InGa2Al3Sb2P4 (P1)

This crystal was derived from InGa2Al3As6 (R3; itself made from AlAs by substitution) by replacing As by Sb, then replacing 66.7% of the Sb by P in an ordered pattern.

r2SCAN: meta-GGA DFT (VASP), gave the structure
HSE06: hybrid DFT (VASP), at the r2SCAN geometry
PBEsol: plane-wave DFT (VASP), relaxed for itself

Computing times, on virtual CPUs of a shared Intel Xeon server
Method | k-points | One run
r2SCAN (VASP) | 4×4×4 | 3.4 min on 4 CPUs
PBEsol (VASP) | 4×4×4 | 2.9 min on 2 CPUs
mBJ (VASP) | 4×4×4 | 7.8 min on 2 CPUs
MN15-L (VASP) | 4×4×4 | 17 min on 8 CPUs
HSE12s (VASP) | 2×2×2 | 2.3 min on 16 CPUs
HSE06 (VASP) | 2×2×2 | 84 s on 16 CPUs
One run is the wall time to compute the 12-atom cell from scratch, at fixed geometry with those k-points, plus any analysis of its bands, orbitals and charges, which differs between methods.

Spin-orbit coupling is left out of the properties listed below, though the crystal holds Sb. The formation energy's elemental references include orthorhombic P.

The crystal is triclinic (P1). Its primitive cell in fractional coordinates:
a, b, c = 7.82, 7.848, 7.804 Å; α, β, γ = 53.41°, 53.49°, 53.17°
Al 0.9984 0.3676 0.6512
Al 0.6454 0.9975 0.3579
Al 0.3495 0.6417 0.9901
Ga 0.2021 0.1675 0.1484
Ga 0.8287 0.81 0.859
Sb 0.8876 0.1959 0.5448
Sb 0.0479 0.0388 0.0428
P 0.3643 0.3729 0.3615
P 0.5508 0.8865 0.2024
P 0.1985 0.5399 0.8847
P 0.7008 0.7112 0.7177
In 0.4739 0.5184 0.4874

Method | Band gap (eV) | Formation energy (eV/atom) | Volume per atom (Å³) | Harmonic-mean hole mass (m_e)
r2SCAN | 1.31 | −0.428 | 23.83 | 0.32
HSE06 | 1.68 | n/a | n/a | n/a
PBEsol | 0.97 | −0.291 | 23.63 | 0.29

In r2SCAN the valence edge is mainly Sb p and P p.

At 0 K, the machine-learned potential PET-OMAD-S+D3(BJ) finds no imaginary vibration at the zone centre. Its r2SCAN energy of mixing from InGa2Al3Sb6 and InGa2Al3P6 in the R3 structure is +44 meV/atom.